Crystal record: CaMgSi (P4/nmm)

This crystal was derived from BaMgSi (P4/nmm) by replacing Ba by Ca.

Method
We optimised the atoms and lattice with plane-wave PBEsol in VASP, keeping the symmetry. For comparison we relaxed it with the machine-learned potential PET-OMAD-S.

Computing times, on virtual CPUs of a shared Intel Xeon server
Method | k-points | One run
PBEsol (VASP) | 8×8×5 | 82 s on 1 CPU
PET-OMAD-S | n/a | under 1 s on 1 CPU
One run is the wall time to compute the 6-atom cell from scratch, at fixed geometry with those k-points, plus any analysis of its bands, orbitals and charges, which differs between methods.

The density of states is a broadened average over interpolated bands, and can be 20% or more from the value at the Fermi level itself.

Properties
Property | PBEsol | PET-OMAD-S
Formation energy (eV/atom) | −0.434 | −0.440
Volume per atom (Å³) | 22.83 | 22.71
Bulk modulus (GPa) | 51 | 49
Density of states at E_F (states/eV per atom) | 0.13 | n/a
Shear modulus (GPa) | 37 | 38
Debye temperature from elasticity (K) | 470 | 475
Highest phonon at Γ (cm⁻¹) | 314 | 310

It has no band gap in PBEsol, and the states at the Fermi level are mainly Si p and Ca d.

Stability
At 0 K, PBEsol finds no imaginary vibration at the zone centre.

Structure
The crystal is tetragonal (P4/nmm). Its primitive cell in POSCAR format:
CaMgSi
1.0
4.3421 0 0
0 4.3421 0
0 0 7.2658
Mg Si Ca
2 2 2
Direct
0.5 0.5 0.5
0 0 0.5
0.5 0 0.7334
0 0.5 0.2666
0.5 0 0.1542
0 0.5 0.8458